Relaxed structures: Mo2STe3

The S and Te atoms of Mo2STe3 were arranged in different patterns on the sites that they share. All patterns used one cell of 12 atoms with 8 of these sites, and the atoms and the lattice relaxed.

Mo2STe3 (P3m1), P3m1 order with 22% unlike pairs, relaxed in rev-vdW-DF2 (Quantum ESPRESSO):
{"group": "P3m1", "cell": {"a": 3.442, "c": 13.663}, "sites": [["Mo", "1a", 0, 0, 0.7574], ["Mo", "1b", "1/3", "2/3", 0.2321], ["S", "1a", 0, 0, 0.1259], ["Te", "1a", 0, 0, 0.3692], ["Te", "1b", "1/3", "2/3", 0.6225], ["Te", "1b", "1/3", "2/3", 0.893]]}

Mo2STe3 (P3m1), P3m1 order with 22% unlike pairs, relaxed in LDA (VASP):
{"group": "P3m1", "cell": {"a": 3.385, "c": 13.345}, "sites": [["Mo", "1a", 0, 0, 0.7569], ["Mo", "1b", "1/3", "2/3", 0.2321], ["S", "1a", 0, 0, 0.1246], ["Te", "1a", 0, 0, 0.3718], ["Te", "1b", "1/3", "2/3", 0.6196], ["Te", "1b", "1/3", "2/3", 0.895]]}
